Relaxed structures: Mg2CeCu9

Biaxial strain was applied to Mg2CeCu9 in the (11-20) plane. Positive strain is tensile. Indices refer to the conventional cell of the ordered crystal (P63/mmc). The atoms and the rest of the lattice relaxed, so that the only stress is the imposed one.

Mg2CeCu9 (P63/mmc), relaxed in LDA:
{"group": "P6_3/mmc", "cell": {"a": 4.902, "c": 15.733}, "sites": [["Ce", "2d", "1/3", "2/3", 0.75], ["Cu", "2a", 0, 0, 0], ["Cu", "2b", 0, 0, 0.25], ["Cu", "2c", "1/3", "2/3", 0.25], ["Cu", "12k", 0.1677, 0.3354, 0.1228], ["Mg", "4f", "1/3", "2/3", 0.5314]]}

Mg2CeCu9 (P63/mmc), -1% biaxial strain in the (11-20) plane, relaxed in LDA:
{"group": "Cmcm", "cell": {"a": 4.946, "b": 8.405, "c": 15.576}, "sites": [["Ce", "4c", 0, 0.332, 0.25], ["Cu", "4a", 0, 0, 0], ["Cu", "4c", 0, 0.0021, 0.75], ["Cu", "4c", 0, 0.3338, 0.75], ["Cu", "8f", 0, 0.1691, 0.6223], ["Cu", "16h", 0.248, 0.4175, 0.6228], ["Mg", "8f", 0, 0.3325, 0.0315]]}

Mg2CeCu9 (P63/mmc), -2% biaxial strain in the (11-20) plane, relaxed in LDA:
{"group": "Cmcm", "cell": {"a": 4.995, "b": 8.32, "c": 15.418}, "sites": [["Ce", "4c", 0, 0.3305, 0.25], ["Cu", "4a", 0, 0, 0], ["Cu", "4c", 0, 0.0039, 0.75], ["Cu", "4c", 0, 0.3345, 0.75], ["Cu", "8f", 0, 0.1705, 0.6219], ["Cu", "16h", 0.2474, 0.4189, 0.6227], ["Mg", "8f", 0, 0.3318, 0.0315]]}

Mg2CeCu9 (P63/mmc), -3% biaxial strain in the (11-20) plane, relaxed in LDA:
{"group": "Cmcm", "cell": {"a": 5.05, "b": 8.236, "c": 15.261}, "sites": [["Ce", "4c", 0, 0.329, 0.25], ["Cu", "4a", 0, 0, 0], ["Cu", "4c", 0, 0.0054, 0.75], ["Cu", "4c", 0, 0.3356, 0.75], ["Cu", "8f", 0, 0.1719, 0.6216], ["Cu", "16h", 0.2466, 0.4204, 0.6226], ["Mg", "8f", 0, 0.331, 0.0317]]}

Mg2CeCu9 (P63/mmc), -3% biaxial strain in the (11-20) plane, other dimensions held, relaxed in LDA:
{"group": "Cmcm", "cell": {"a": 4.902, "b": 8.236, "c": 15.261}, "sites": [["Ce", "4c", 0, 0.331, 0.25], ["Cu", "4a", 0, 0, 0], ["Cu", "4c", 0, 0.0033, 0.75], ["Cu", "4c", 0, 0.3343, 0.75], ["Cu", "8f", 0, 0.1703, 0.6216], ["Cu", "16h", 0.2472, 0.4183, 0.6223], ["Mg", "8f", 0, 0.3321, 0.0318]]}
